Orthorhombic IrAlO4 from first principles

IrAlO4 was modelled from IrAlO4 (I41md) by rearranging the Al and Ir atoms into a pattern of space group Pmmn.

Method
r2SCAN: meta-GGA DFT (VASP), gave the structure
MACE-MPA-0: machine-learned potential, relaxed for itself

Computing times, on virtual CPUs of a shared Intel Xeon server
Method | k-points | One run
r2SCAN (VASP) | 5×5×5 | not given
r2SCAN (GPAW) | 5×5×5 | 12 min on 8 CPUs
TM (VASP) | 5×5×5 | not given
LAK (VASP) | 5×5×5 | not given
MACE-MPA-0 | n/a | under 1 s on 1 CPU
One run is the wall time to compute the 24-atom cell from scratch, at fixed geometry with those k-points, plus any analysis of its bands, orbitals and charges, which differs between methods.

The density of states is a broadened average over interpolated bands, and can be 20% or more from the value at the Fermi level itself.

Structure
{"space_group": "Pmmn (No. 59, origin choice 1)", "abc_angstrom": [6.265, 6.278, 5.98], "angles": [90, 90, 90], "sites": [["O", "4f", 0.3068, 0, 0.4936], ["O", "4f", 0.3002, 0, 0.011], ["O", "4e", 0, 0.1941, 0.2382], ["O", "4e", 0, 0.1988, 0.7539], ["Al", "2b", 0.5, 0, 0.2427], ["Al", "2a", 0, 0, 0.9863], ["Ir", "2a", 0, 0, 0.5], ["Ir", "2b", 0, 0.5, 0.2434]]}

Properties
Formation energy (eV/atom): r2SCAN gives −1.893, MACE-MPA-0 gives −1.802
Volume per atom (Å³): r2SCAN gives 9.80, MACE-MPA-0 gives 10.11
Bulk modulus (GPa): MACE-MPA-0 gives 194
Density of states within 0.4 eV of E_F (states/eV per atom): r2SCAN gives 0.32

It has no band gap in r2SCAN, and the states at the Fermi level are mainly Ir d and O p.

Stability
At 0 K, MACE-MPA-0 finds no imaginary vibration at the zone centre. In r2SCAN another ordering, of space group I41md, lies 4 meV/atom lower.